Computed properties of Ti2VC2Si (P3m1)

Ti2VC2Si was built from Ti2MoC2Si (P3m1; itself made from Ti3C2Si by substitution) by replacing Mo by V.

Method
The geometry is from r2SCAN (our DFT code, 500 eV cutoff) under symmetry constraints. Values from the hybrid HSE06 (our DFT code) follow a separate relaxation.

Computing times, on virtual CPUs of a shared AMD EPYC server
Method | k-points | One run
r2SCAN (our DFT code) | 12×12×2 | 77 s on 1 CPU
r2SCAN (VASP) | 12×12×2 | not given
r2SCAN+SOC (our DFT code) | 12×12×2 | 2.8 min on 1 CPU
HSE06 (our DFT code) | 11×11×2 | 97 s on 4 CPUs
HSE03 (our DFT code) | 11×11×2 | 93 s on 4 CPUs
One run is the wall time to compute the 12-atom cell from scratch, at fixed geometry with those k-points, plus any analysis of its bands, orbitals and charges, which differs between methods.

The formation energy's elemental references include diamond-cubic C. HSE06 tends to make a metal's bands too wide and its moments too large, so a GGA is often nearer to measurement.

Structure
data_Ti2VC2Si
_symmetry_space_group_name_H-M 'P3m1'
_symmetry_Int_Tables_number 156
_cell_length_a 3.026
_cell_length_b 3.026
_cell_length_c 17.33
_cell_angle_alpha 90
_cell_angle_beta 90
_cell_angle_gamma 120
loop_
_atom_site_label
_atom_site_fract_x
_atom_site_fract_y
_atom_site_fract_z
C1 0.3333 0.6667 0.4286
C2 0.6667 0.3333 0.9257
C3 0.3333 0.6667 0.0638
C4 0.6667 0.3333 0.5769
Si1 0 0 0.7585
Si2 0 0 0.2465
Ti1 0.6667 0.3333 0.3636
Ti2 0.3333 0.6667 0.6421
Ti3 0.6667 0.3333 0.1292
Ti4 0 0 0.5029
V1 0.3333 0.6667 0.8672
V2 0 0 0.995

Stability
At 0 K, PBEsol in our DFT code finds no imaginary vibration in a supercell of 600 atoms.

Properties
Property | Method and value
Formation energy (eV/atom) | r2SCAN gives −0.847, HSE06 gives −0.864
Volume per atom (Å³) | r2SCAN gives 11.45, HSE06 gives 11.24

It has no band gap in r2SCAN, and the states at the Fermi level are mainly Ti d and V d. It has none in HSE06 or HSE03 either.